Crystal record: Mg2LaPt (Cmcm)

The starting structure is a calculated one from the Open Quantum Materials Database.

Method
Our DFT code relaxed the cell in r2SCAN, with our DFT code's soft PAW datasets, plane waves to 500 eV, Gaussian smearing of 0.1 eV. A copy was also relaxed with PBEsol (our DFT code) and the machine-learned potential PET-OMAD-S.

Computing times, on virtual CPUs of a shared AMD EPYC server
Method | k-points | One run
r2SCAN (our DFT code) | 10×10×5 | 1.9 min on 1 CPU
r2SCAN (VASP) | 10×10×5 | not given
PBEsol (our DFT code) | 10×10×5 | 57 s on 1 CPU
r2SCAN-L (VASP) | 10×10×5 | not given
r2SCAN+SOC (our DFT code) | 10×10×5 | 2.3 min on 2 CPUs
mBEEF (VASP) | 10×10×5 | not given
HSE06 (our DFT code) | 10×10×5 | 73 s on 12 CPUs
PET-OMAD-S | n/a | under 1 s on 1 CPU
One run is the wall time to compute the 8-atom cell from scratch, at fixed geometry with those k-points, plus any analysis of its bands, orbitals and charges, which differs between methods.

The density of states is a broadened average over interpolated bands, and can be 20% or more from the value at the Fermi level itself.

Structure
The crystal is orthorhombic (Cmcm). Its primitive cell in POSCAR format:
Mg2LaPt
1.0
2.157 -5.2336 0
2.157 5.2336 0
0 0 8.314
Mg La Pt
4 2 2
Direct
0.6566 0.3434 0.0552
0.3434 0.6566 0.9448
0.3434 0.6566 0.5552
0.6566 0.3434 0.4448
0.9402 0.0598 0.25
0.0598 0.9402 0.75
0.226 0.774 0.25
0.774 0.226 0.75

Properties
Property | Method and value
Formation energy (eV/atom) | r2SCAN gives −0.754, PBEsol gives −0.676, PET-OMAD-S gives −0.677
Volume per atom (Å³) | r2SCAN gives 23.46, PBEsol gives 22.82, PET-OMAD-S gives 22.99
Bulk modulus (GPa) | PBEsol gives 66, PET-OMAD-S gives 61
Density of states at E_F (states/eV per atom) | r2SCAN gives 0.52, PBEsol gives 0.57
Shear modulus (GPa) | PBEsol gives 31, PET-OMAD-S gives 27
Debye temperature from elasticity (K) | PBEsol gives 249, PET-OMAD-S gives 233
Highest phonon at Γ (cm⁻¹) | PBEsol gives 257, PET-OMAD-S gives 261

It has no band gap in r2SCAN. It has none in HSE06 either.

Stability
At 0 K, PBEsol finds no imaginary vibration at the zone centre.